Computed properties of TiNbSi4 (I4/mmm)

This crystal was built from ScNbGe4 (I422; itself made from TiSb2 by substitution) by replacing Ge by Si, then replacing Sc by Ti.

Method
ABINIT relaxed the cell in PBEsol, with JTH v2.0 PAW datasets, a 16 Ha cutoff and 0.1 eV Gaussian smearing. A copy was also relaxed with the machine-learned potential MACE-MPA-0.

Computing times, on virtual CPUs of a shared server
Method | k-points | One run
PBEsol (ABINIT) | 10×10×10 | 2.4 min on 6 CPUs
revTPSS (VASP) | 10×10×10 | not given
MACE-MPA-0 | n/a | under 1 s on 1 CPU
One run is the wall time to compute the 6-atom cell from scratch, at fixed geometry with those k-points, plus any analysis of its bands, orbitals and charges, which differs between methods.

The density of states is a broadened average over interpolated bands, and can be 20% or more from the value at the Fermi level itself.

Structure
The crystal is tetragonal (I4/mmm). Its primitive cell in POSCAR format:
TiNbSi4
1.0
-2.5391 2.5391 3.7746
2.5391 -2.5391 3.7746
2.5391 2.5391 -3.7746
Ti Si Nb
1 4 1
Direct
0 0 0
0.5 0.5 0.5
0.5 0 0
0 0 0.5
0 0.5 0
0.5 0.5 0

Properties
Property | Method and value
Formation energy (eV/atom) | PBEsol gives −0.179, MACE-MPA-0 gives −0.154
Volume per atom (Å³) | PBEsol gives 16.22, MACE-MPA-0 gives 16.49
Bulk modulus (GPa) | MACE-MPA-0 gives 145
Density of states at E_F (states/eV per atom) | PBEsol gives 0.64

It has no band gap in PBEsol, and the states at the Fermi level are mainly Nb d and Ti d.

Stability
At 0 K, MACE-MPA-0 finds it unstable, with imaginary vibration at the zone centre (down to 126i cm⁻¹).